Relaxed structures: Sc8C3N

One point defect at a time was put into Sc8C3N: N vacancy; H interstitial. The perfect cell has 48 atoms. Its lattice was held, and the atoms relaxed.

Sc8C3N (R-3m), relaxed in r2SCAN+D3(BJ)-ATM:
{"group": "R-3m", "cell": {"a": 6.585, "c": 16.265}, "sites": [["C", "9d", 0, 0.5, 0.5], ["N", "3b", 0, 0, 0.5], ["Sc", "6c", 0, 0, 0.2435], ["Sc", "18h", 0.0011, 0.5006, 0.2421]]}

A neutral N vacancy in Sc8C3N (R-3m), 48-atom cell, relaxed in r2SCAN:
{"group": "R-3m", "cell": {"a": 13.211, "c": 16.368}, "sites": [["C", "18g", 0, 0.2493, 0.5], ["C", "18h", 0.0835, 0.167, 0.1671], ["N", "9d", 0, 0.5, 0.5], ["Sc", "6c", 0, 0, 0.2441], ["Sc", "18h", 0, 0.5, 0.243], ["Sc", "18h", 0.0833, 0.1666, 0.9082], ["Sc", "18h", 0.0875, 0.1749, 0.4218], ["Sc", "36i", 0.0018, 0.2505, 0.7585]]}

A neutral N vacancy in Sc8C3N (R-3m), 48-atom cell, relaxed in PBEsol:
{"group": "R-3m", "cell": {"a": 13.076, "c": 16.264}, "sites": [["C", "18g", 0, 0.2491, 0.5], ["C", "18h", 0.0835, 0.167, 0.1671], ["N", "9d", 0, 0.5, 0.5], ["Sc", "6c", 0, 0, 0.2442], ["Sc", "18h", 0.0003, 0.5002, 0.7568], ["Sc", "18h", 0.0835, 0.167, 0.9082], ["Sc", "18h", 0.0872, 0.1745, 0.422], ["Sc", "36i", 0.0018, 0.2505, 0.7584]]}

A neutral N vacancy in Sc8C3N (R-3m), 48-atom cell, relaxed in r2SCAN+D3(BJ)-ATM:
{"group": "R-3m", "cell": {"a": 13.17, "c": 16.265}, "sites": [["C", "18g", 0, 0.2492, 0.5], ["C", "18h", 0.0835, 0.167, 0.1671], ["N", "9d", 0, 0.5, 0.5], ["Sc", "6c", 0, 0, 0.2447], ["Sc", "18h", 0.0001, 0.5, 0.2435], ["Sc", "18h", 0.0833, 0.1666, 0.9088], ["Sc", "18h", 0.0872, 0.1744, 0.4214], ["Sc", "36i", 0.0017, 0.2506, 0.758]]}

A neutral H interstitial in Sc8C3N (R-3m), 48-atom cell, relaxed in r2SCAN:
{"group": "R-3m", "cell": {"a": 13.211, "c": 16.368}, "sites": [["C", "18f", 0, 0.2501, 0], ["C", "18h", 0.0832, 0.1664, 0.6654], ["H", "3b", 0, 0, 0.5], ["N", "3a", 0, 0, 0], ["N", "9e", 0, 0.5, 0], ["Sc", "6c", 0, 0, 0.2581], ["Sc", "18h", 0.0006, 0.5003, 0.743], ["Sc", "18h", 0.0831, 0.1661, 0.925], ["Sc", "18h", 0.0844, 0.1688, 0.4081], ["Sc", "36i", 0.0002, 0.2499, 0.2585]]}

A neutral H interstitial in Sc8C3N (R-3m), 48-atom cell, relaxed in PBEsol:
{"group": "R-3m", "cell": {"a": 13.076, "c": 16.264}, "sites": [["C", "18f", 0, 0.2501, 0], ["C", "18h", 0.0833, 0.1665, 0.6655], ["H", "3b", 0, 0, 0.5], ["N", "3a", 0, 0, 0], ["N", "9e", 0, 0.5, 0], ["Sc", "6c", 0, 0, 0.2581], ["Sc", "18h", 0.0007, 0.5003, 0.7432], ["Sc", "18h", 0.0829, 0.1659, 0.925], ["Sc", "18h", 0.0844, 0.1688, 0.4083], ["Sc", "36i", 0.0005, 0.25, 0.2586]]}

A neutral H interstitial in Sc8C3N (R-3m), 48-atom cell, relaxed in r2SCAN+D3(BJ)-ATM:
{"group": "R-3m", "cell": {"a": 13.17, "c": 16.265}, "sites": [["C", "18f", 0, 0.2501, 0], ["C", "18h", 0.0832, 0.1664, 0.6654], ["H", "3b", 0, 0, 0.5], ["N", "3a", 0, 0, 0], ["N", "9e", 0, 0.5, 0], ["Sc", "6c", 0, 0, 0.2575], ["Sc", "18h", 0.0006, 0.5003, 0.7435], ["Sc", "18h", 0.083, 0.1661, 0.9245], ["Sc", "18h", 0.0845, 0.169, 0.4085], ["Sc", "36i", 0.0001, 0.2499, 0.258]]}
